Relaxed structures: AlCu

In AlCu, one Cu atom in 15 (site 3 of 3) was replaced by Ge, In or Sn. All runs used one cell of 30 atoms, in which the atoms and the lattice relaxed.

Ge substituting for Cu (site 3 of 3) in AlCu (C2/m), 1 in 15, relaxed in r2SCAN:
30
Lattice="3.9801 0 -5.7053 2.0392 -6.1156 5.6746 -2.0392 -6.1156 -5.6746" pbc="T T T"
Cu 1.514 -6.116 -8.881
Cu 1.973 -8.149 -7.251
Cu 1.973 -4.082 -7.251
Al 3.474 -10.185 -7.085
Al 3.474 -2.046 -7.085
Al 3.457 -6.116 -6.982
Al 0.493 -6.116 -6.676
Cu -2.025 -6.116 -5.674
Al 1.61 -8.292 -4.848
Al 1.61 -3.939 -4.848
Al 4.347 -10.115 -4.325
Al 4.347 -2.116 -4.325
Ge -0.016 -6.116 -4.241
Cu 3.486 -8.121 -3.137
Cu 3.486 -4.11 -3.137
Al 1.968 -10.198 -2.821
Al 2.016 -6.116 -2.763
Al 1.968 -2.033 -2.821
Cu 0.448 -8.138 -2.564
Cu 0.448 -4.094 -2.564
Cu 4.038 -6.116 -1.54
Al 2.469 -8.142 -0.867
Al 2.469 -4.089 -0.867
Cu 0.029 -8.138 -0.018
Cu 0.029 -4.093 -0.018
Al 3.551 -6.116 0.861
Al 0.506 -6.116 1.403
Cu 2.007 -8.172 1.536
Cu 2.007 -4.059 1.536
Cu 2.498 -6.116 3.146

Ge substituting for Cu (site 3 of 3) in AlCu (C2/m), 1 in 15, relaxed in PBEsol:
30
Lattice="3.9629 0 -5.6788 2.0474 -6.1129 5.6601 -2.0474 -6.1129 -5.6601" pbc="T T T"
Cu 1.491 -6.113 -8.847
Cu 1.96 -8.144 -7.237
Cu 1.96 -4.081 -7.237
Al 3.447 -10.18 -7.046
Al 3.447 -2.045 -7.046
Al 3.429 -6.113 -6.949
Al 0.468 -6.113 -6.64
Cu -2.031 -6.113 -5.664
Al 1.598 -8.286 -4.835
Al 1.598 -3.94 -4.835
Al 4.339 -10.111 -4.313
Al 4.339 -2.115 -4.313
Ge -0.035 -6.113 -4.199
Cu 3.478 -8.12 -3.12
Cu 3.478 -4.106 -3.12
Al 1.959 -10.193 -2.805
Al 1.959 -2.033 -2.805
Al 2.011 -6.113 -2.748
Cu 0.444 -8.136 -2.555
Cu 0.444 -4.09 -2.555
Cu 4.037 -6.113 -1.543
Al 2.46 -8.14 -0.853
Al 2.46 -4.086 -0.853
Cu 0.03 -8.132 -0.021
Cu 0.03 -4.094 -0.021
Al 3.558 -6.113 0.857
Al 0.516 -6.113 1.389
Cu 2.001 -8.168 1.548
Cu 2.001 -4.058 1.548
Cu 2.499 -6.113 3.136

Ge substituting for Cu (site 3 of 3) in AlCu (C2/m), 1 in 15, relaxed in HSE06:
30
Lattice="3.997 0 -5.7432 2.0573 -6.1598 5.7189 -2.0573 -6.1598 -5.7189" pbc="T T T"
Cu 1.512 -6.16 -8.939
Cu 1.979 -8.211 -7.311
Cu 1.979 -4.108 -7.311
Al 3.489 -10.26 -7.116
Al 3.489 -2.06 -7.116
Al 3.461 -6.16 -7.008
Al 0.49 -6.16 -6.715
Cu -2.039 -6.16 -5.719
Al 1.608 -8.347 -4.893
Al 1.608 -3.973 -4.893
Al 4.364 -10.19 -4.37
Al 4.364 -2.13 -4.37
Ge -0.019 -6.16 -4.267
Cu 3.496 -8.182 -3.153
Cu 3.496 -4.137 -3.153
Al 1.977 -10.272 -2.838
Al 2.024 -6.16 -2.776
Al 1.977 -2.048 -2.838
Cu 0.453 -8.193 -2.586
Cu 0.453 -4.126 -2.586
Cu 4.067 -6.16 -1.558
Al 2.488 -8.199 -0.862
Al 2.488 -4.121 -0.862
Cu 0.032 -8.196 -0.02
Cu 0.032 -4.123 -0.02
Al 3.571 -6.16 0.861
Al 0.505 -6.16 1.399
Cu 2.016 -8.23 1.558
Cu 2.016 -4.09 1.558
Cu 2.52 -6.16 3.166

In substituting for Cu (site 3 of 3) in AlCu (C2/m), 1 in 15, relaxed in r2SCAN:
30
Lattice="3.9959 0 -5.7121 2.0785 -6.1416 5.7034 -2.0785 -6.1416 -5.7034" pbc="T T T"
Cu 1.43 -6.142 -8.95
Cu 1.975 -8.187 -7.291
Cu 1.975 -4.096 -7.291
Al 3.479 -10.221 -7.113
Al 3.479 -2.062 -7.113
Al 3.434 -6.142 -6.985
Al 0.473 -6.142 -6.754
Al 1.654 -8.382 -4.859
Al 1.654 -3.901 -4.859
Al 4.293 -10.136 -4.355
Al 4.293 -2.148 -4.355
In -0.037 -6.142 -4.211
Cu 3.532 -8.152 -3.125
Cu 3.532 -4.131 -3.125
Al 1.97 -10.241 -2.815
Al 1.97 -2.042 -2.815
Al 2.072 -6.142 -2.684
Cu 0.497 -8.191 -2.545
Cu 0.497 -4.092 -2.545
Cu 4.086 -6.142 -1.523
Al 2.498 -8.21 -0.85
Al 2.498 -4.073 -0.85
Cu 0.037 -8.157 -0.027
Cu 6.035 -6.142 -0.039
Cu 0.037 -4.127 -0.027
Al 3.548 -6.142 0.868
Al 0.532 -6.142 1.412
Cu 2.021 -8.214 1.56
Cu 2.021 -4.07 1.56
Cu 2.527 -6.142 3.155

In substituting for Cu (site 3 of 3) in AlCu (C2/m), 1 in 15, relaxed in PBEsol:
30
Lattice="3.9806 0 -5.6908 2.0803 -6.1344 5.689 -2.0803 -6.1344 -5.689" pbc="T T T"
Cu 1.418 -6.134 -8.917
Cu 1.966 -8.177 -7.279
Cu 1.966 -4.091 -7.279
Al 3.459 -10.209 -7.081
Al 3.459 -2.059 -7.081
Al 3.405 -6.134 -6.95
Al 0.449 -6.134 -6.727
Al 1.643 -8.365 -4.848
Al 1.643 -3.904 -4.848
Al 4.293 -10.126 -4.343
Al 4.293 -2.143 -4.343
In -0.038 -6.134 -4.187
Cu 3.522 -8.146 -3.111
Cu 3.522 -4.123 -3.111
Al 1.962 -10.228 -2.805
Al 1.962 -2.041 -2.805
Al 2.062 -6.134 -2.665
Cu 0.488 -8.183 -2.537
Cu 0.488 -4.086 -2.537
Cu 4.086 -6.134 -1.53
Al 2.487 -8.203 -0.838
Al 2.487 -4.066 -0.838
Cu 0.037 -8.146 -0.027
Cu 6.028 -6.134 -0.033
Cu 0.037 -4.122 -0.027
Al 3.552 -6.134 0.86
Al 0.534 -6.134 1.401
Cu 2.014 -8.203 1.569
Cu 2.014 -4.066 1.569
Cu 2.522 -6.134 3.141

In substituting for Cu (site 3 of 3) in AlCu (C2/m), 1 in 15, relaxed in HSE06:
30
Lattice="4.0136 0 -5.7507 2.0977 -6.1852 5.7489 -2.0977 -6.1852 -5.7489" pbc="T T T"
Cu 1.423 -6.185 -9.011
Cu 1.983 -8.248 -7.352
Cu 1.983 -4.123 -7.352
Al 3.498 -10.294 -7.151
Al 3.498 -2.077 -7.151
Al 3.432 -6.185 -7.008
Al 0.466 -6.185 -6.795
Al 1.651 -8.439 -4.904
Al 1.651 -3.932 -4.904
Al 4.304 -10.21 -4.403
Al 4.304 -2.16 -4.403
In -0.041 -6.185 -4.233
Cu 3.545 -8.214 -3.144
Cu 3.545 -4.157 -3.144
Al 1.979 -10.313 -2.833
Al 1.979 -2.057 -2.833
Al 2.08 -6.185 -2.683
Cu 0.506 -8.245 -2.566
Cu 0.506 -4.125 -2.566
Cu 4.12 -6.185 -1.541
Al 2.519 -8.272 -0.844
Al 2.519 -4.098 -0.844
Cu 0.038 -8.212 -0.028
Cu 6.081 -6.185 -0.033
Cu 0.038 -4.158 -0.028
Al 3.568 -6.185 0.866
Al 0.532 -6.185 1.411
Cu 2.031 -8.273 1.583
Cu 2.031 -4.097 1.583
Cu 2.551 -6.185 3.172

Sn substituting for Cu (site 3 of 3) in AlCu (C2/m), 1 in 15, relaxed in r2SCAN:
30
Lattice="3.9972 0 -5.7393 2.0748 -6.1434 5.7275 -2.0748 -6.1434 -5.7275" pbc="T T T"
Cu 1.461 -6.143 -8.999
Cu 1.971 -8.189 -7.313
Cu 1.971 -4.098 -7.313
Al 3.484 -10.222 -7.145
Al 3.484 -2.065 -7.145
Al 3.427 -6.143 -6.999
Al 0.473 -6.143 -6.828
Al 1.687 -8.426 -4.88
Al 1.687 -3.861 -4.88
Al 4.27 -10.126 -4.375
Al 4.27 -2.161 -4.375
Sn -0.006 -6.143 -4.272
Al 4.512 -6.143 -4.316
Cu 3.525 -8.149 -3.127
Cu 3.525 -4.138 -3.127
Al 1.968 -10.246 -2.829
Al 1.968 -2.041 -2.829
Al 2.069 -6.143 -2.656
Cu 0.486 -8.19 -2.565
Cu 0.486 -4.097 -2.565
Cu 4.093 -6.143 -1.521
Al 2.494 -8.217 -0.854
Al 2.494 -4.07 -0.854
Cu 0.044 -8.156 -0.032
Cu 6.035 -6.143 -0.041
Cu 0.044 -4.131 -0.032
Al 3.55 -6.143 0.876
Cu 2.019 -8.216 1.56
Cu 2.019 -4.071 1.56
Cu 2.516 -6.143 3.165

Sn substituting for Cu (site 3 of 3) in AlCu (C2/m), 1 in 15, relaxed in PBEsol:
30
Lattice="3.9759 0 -5.717 2.0793 -6.1386 5.7161 -2.0793 -6.1386 -5.7161" pbc="T T T"
Cu 1.447 -6.139 -8.971
Cu 1.956 -8.183 -7.303
Cu 1.956 -4.095 -7.303
Al 3.457 -10.214 -7.113
Al 3.457 -2.063 -7.113
Al 3.39 -6.139 -6.966
Al 0.443 -6.139 -6.806
Al 1.672 -8.413 -4.869
Al 1.672 -3.864 -4.869
Al 4.264 -10.12 -4.363
Al 4.264 -2.157 -4.363
Sn -0.006 -6.139 -4.25
Cu 3.51 -8.145 -3.111
Cu 3.51 -4.132 -3.111
Al 1.957 -10.238 -2.819
Al 1.957 -2.039 -2.819
Cu 0.477 -8.185 -2.556
Al 2.055 -6.139 -2.625
Cu 0.477 -4.092 -2.556
Cu 4.091 -6.139 -1.526
Al 2.481 -8.218 -0.84
Al 2.481 -4.06 -0.84
Cu 0.045 -8.148 -0.033
Cu 6.028 -6.139 -0.033
Cu 0.045 -4.13 -0.033
Al 3.553 -6.139 0.869
Al 0.515 -6.139 1.413
Cu 2.01 -8.209 1.572
Cu 2.01 -4.068 1.572
Cu 2.51 -6.139 3.15

Sn substituting for Cu (site 3 of 3) in AlCu (C2/m), 1 in 15, relaxed in HSE06:
30
Lattice="4.0082 0 -5.7745 2.0956 -6.191 5.7732 -2.0956 -6.191 -5.7732" pbc="T T T"
Cu 1.45 -6.191 -9.06
Cu 1.973 -8.258 -7.373
Cu 1.973 -4.124 -7.373
Al 3.496 -10.302 -7.178
Al 3.496 -2.08 -7.178
Al 3.41 -6.191 -7.014
Al 0.465 -6.191 -6.867
Al 1.68 -8.488 -4.923
Al 1.68 -3.894 -4.923
Al 4.278 -10.208 -4.423
Al 4.521 -6.191 -4.352
Al 4.278 -2.174 -4.423
Sn -0.009 -6.191 -4.296
Cu 3.529 -8.217 -3.143
Cu 3.529 -4.165 -3.143
Al 1.975 -10.326 -2.846
Al 1.975 -2.056 -2.846
Cu 0.495 -8.249 -2.585
Al 2.069 -6.191 -2.644
Cu 0.495 -4.133 -2.585
Cu 4.125 -6.191 -1.54
Al 2.513 -8.287 -0.845
Al 2.513 -4.095 -0.845
Cu 0.046 -8.216 -0.034
Cu 6.078 -6.191 -0.033
Cu 0.046 -4.166 -0.034
Al 3.563 -6.191 0.872
Cu 2.026 -8.28 1.585
Cu 2.026 -4.102 1.585
Cu 2.544 -6.191 3.182
